Relaxed structures: CaPbTi2O6

In CaPbTi2O6, every Pb atom was replaced by Sn or Ba. Each began in the structure of CaPbTi2O6, and the atoms and the lattice relaxed within its symmetry.

CaPbTi2O6 (Amm2), relaxed in r2SCAN (VASP) (doubtful: two programs disagree under PBEsol):
{"group": "Amm2", "cell": {"a": 3.771, "b": 7.574, "c": 8.894}, "sites": [["Ca", "2a", 0, 0, 0.9997], ["O", "2b", 0.5, 0, 0.3614], ["O", "2b", 0.5, 0, 0.8118], ["O", "4d", 0, 0.2459, 0.3411], ["O", "4e", 0.5, 0.2046, 0.0899], ["Pb", "2a", 0, 0, 0.523], ["Ti", "4e", 0.5, 0.2453, 0.2854]]}

CaPbTi2O6 (Amm2), relaxed in PBEsol (VASP) (doubtful: two programs disagree under PBEsol):
{"group": "Amm2", "cell": {"a": 3.772, "b": 7.564, "c": 8.685}, "sites": [["Ca", "2a", 0, 0, 0.0003], ["O", "2b", 0.5, 0, 0.3623], ["O", "2b", 0.5, 0, 0.8094], ["O", "4d", 0, 0.2467, 0.3405], ["O", "4e", 0.5, 0.2044, 0.0867], ["Pb", "2a", 0, 0, 0.5281], ["Ti", "4e", 0.5, 0.245, 0.287]]}

CaPbTi2O6 (Amm2), relaxed in LDA (GPAW) (doubtful: it relaxed to a cell whose proportions differ from the given one's by over 8%):
{"group": "Amm2", "cell": {"a": 3.79, "b": 7.545, "c": 8.227}, "sites": [["Ca", "2a", 0, 0, 0.0068], ["O", "2b", 0.5, 0, 0.3638], ["O", "2b", 0.5, 0, 0.8053], ["O", "4d", 0, 0.2467, 0.3374], ["O", "4e", 0.5, 0.2045, 0.0796], ["Pb", "2a", 0, 0, 0.535], ["Ti", "4e", 0.5, 0.2455, 0.2917]]}

CaPbTi2O6 (Amm2), relaxed in WC (SIESTA) (doubtful: it relaxed to a cell whose proportions differ from the given one's by over 8%):
{"group": "Amm2", "cell": {"a": 3.846, "b": 7.652, "c": 8.23}, "sites": [["Ca", "2a", 0, 0, 0.0114], ["O", "2b", 0.5, 0, 0.3601], ["O", "2b", 0.5, 0, 0.8025], ["O", "4d", 0, 0.2498, 0.8334], ["O", "4e", 0.5, 0.2065, 0.0782], ["Pb", "2a", 0, 0, 0.5444], ["Ti", "4e", 0.5, 0.2448, 0.2934]]}

CaSnTi2O6 (Amm2), relaxed in r2SCAN (VASP):
{"group": "Amm2", "cell": {"a": 3.721, "b": 7.512, "c": 9.196}, "sites": [["Ca", "2a", 0, 0, 0.0003], ["O", "2b", 0.5, 0, 0.3655], ["O", "2b", 0.5, 0, 0.818], ["O", "4d", 0, 0.238, 0.3469], ["O", "4e", 0.5, 0.1969, 0.0955], ["Sn", "2a", 0, 0, 0.4983], ["Ti", "4e", 0.5, 0.2485, 0.2807]]}

CaSnTi2O6 (Amm2), relaxed in PBEsol (VASP):
{"group": "Amm2", "cell": {"a": 3.71, "b": 7.489, "c": 9.061}, "sites": [["Ca", "2a", 0, 0, 0.9993], ["O", "2b", 0.5, 0, 0.3659], ["O", "2b", 0.5, 0, 0.8162], ["O", "4d", 0, 0.2393, 0.3472], ["O", "4e", 0.5, 0.1977, 0.0932], ["Sn", "2a", 0, 0, 0.5033], ["Ti", "4e", 0.5, 0.2478, 0.2815]]}

CaSnTi2O6 (Amm2), relaxed in LDA (GPAW):
{"group": "Amm2", "cell": {"a": 3.69, "b": 7.428, "c": 8.823}, "sites": [["Ca", "2a", 0, 0, 0.0002], ["O", "2b", 0.5, 0, 0.3683], ["O", "2b", 0.5, 0, 0.8156], ["O", "4d", 0, 0.2378, 0.3474], ["O", "4e", 0.5, 0.197, 0.0898], ["Sn", "2a", 0, 0, 0.5055], ["Ti", "4e", 0.5, 0.2477, 0.2823]]}

CaSnTi2O6 (Amm2), relaxed in WC (SIESTA):
{"group": "Amm2", "cell": {"a": 3.739, "b": 7.524, "c": 8.918}, "sites": [["Ca", "2a", 0, 0, 0.0012], ["O", "2b", 0.5, 0, 0.3652], ["O", "2b", 0.5, 0, 0.8147], ["O", "4d", 0, 0.2411, 0.3454], ["O", "4e", 0.5, 0.2004, 0.09], ["Sn", "2a", 0, 0, 0.5105], ["Ti", "4e", 0.5, 0.2475, 0.2829]]}

CaBaTi2O6 (Amm2), relaxed in PBEsol (VASP) (doubtful: two programs disagree under PBEsol):
{"group": "Amm2", "cell": {"a": 3.845, "b": 7.669, "c": 8.377}, "sites": [["Ba", "2a", 0, 0, 0.5601], ["Ca", "2a", 0, 0, 0.0051], ["O", "2b", 0.5, 0, 0.3486], ["O", "2b", 0.5, 0, 0.8089], ["O", "4d", 0, 0.2434, 0.8292], ["O", "4e", 0.5, 0.2178, 0.0799], ["Ti", "4e", 0.5, 0.2412, 0.2938]]}

CaBaTi2O6 (Amm2), relaxed in LDA (GPAW):
{"group": "Amm2", "cell": {"a": 3.832, "b": 7.647, "c": 8.162}, "sites": [["Ba", "2a", 0, 0, 0.5613], ["Ca", "2a", 0, 0, 0.01], ["O", "2b", 0.5, 0, 0.343], ["O", "2b", 0.5, 0, 0.8117], ["O", "4d", 0, 0.2422, 0.8283], ["O", "4e", 0.5, 0.2218, 0.0763], ["Ti", "4e", 0.5, 0.2427, 0.2966]]}

CaBaTi2O6 (Amm2), relaxed in WC (SIESTA):
{"group": "Amm2", "cell": {"a": 3.864, "b": 7.705, "c": 8.316}, "sites": [["Ba", "2a", 0, 0, 0.5609], ["Ca", "2a", 0, 0, 0.0095], ["O", "2b", 0.5, 0, 0.3446], ["O", "2b", 0.5, 0, 0.8108], ["O", "4d", 0, 0.2429, 0.8282], ["O", "4e", 0.5, 0.2207, 0.0781], ["Ti", "4e", 0.5, 0.2421, 0.2949]]}
